Computed properties of LaCeAu2Sb2Bi2 (Pmm2)

LaCeAu2Sb2Bi2 was modelled from LaAuSbBi (Pmm2; itself made from LaAuSb2 by substitution) by making a 1 + 1 superlattice of La and Ce (010) planes ({100} on the underlying tetragonal axes).

How was it computed?
VASP relaxed the cell in PBEsol, with PBE PAW potentials (Sb, La, Ce, Au, Bi_d), a 500 eV cutoff, Gaussian smearing of 0.1 eV. That geometry also served for r2SCAN (VASP). A copy was also relaxed with the machine-learned potential MACE-MPA-0.

Computing times, on virtual CPUs of a shared Intel Xeon server
Method | k-points | One run
PBEsol (VASP) | 9×9×4 | 3.4 min on 16 CPUs
r2SCAN (VASP) | 9×9×4 | 51 min on 8 CPUs
MACE-MPA-0 | n/a | under 1 s on 1 CPU
One run is the wall time to compute the 8-atom cell from scratch, at fixed geometry with those k-points, plus any analysis of its bands, orbitals and charges, which differs between methods.

The spins were started parallel, and another order may lie lower.

Where are the atoms?
data_LaCeAu2Sb2Bi2
_symmetry_space_group_name_H-M 'Pmm2'
_symmetry_Int_Tables_number 25
_cell_length_a 4.521
_cell_length_b 4.522
_cell_length_c 9.934
_cell_angle_alpha 90
_cell_angle_beta 90
_cell_angle_gamma 90
loop_
_atom_site_label
_atom_site_fract_x
_atom_site_fract_y
_atom_site_fract_z
Sb1 0.5 0.5 0.5078
Sb2 0.5 0 0.8143
Ce1 0 0.5 0.7585
La1 0.5 0 0.2467
Au1 0 0 0.9916
Au2 0.5 0.5 0.9915
Bi1 0 0 0.5072
Bi2 0 0.5 0.1825

What does the calculation predict?
Property | Method and value
Formation energy (eV/atom) | PBEsol gives −0.688, MACE-MPA-0 gives −0.674
Spin moment per atom (μB) | PBEsol gives 0.04, r2SCAN gives 0.10
Volume per atom (Å³) | PBEsol gives 25.39, MACE-MPA-0 gives 26.93
Bulk modulus (GPa) | MACE-MPA-0 gives 60

It has no band gap in PBEsol, and the states at the Fermi level are mainly Ce f.

What is known of its stability?
At 0 K, MACE-MPA-0 finds no imaginary vibration in a supercell of 32 atoms.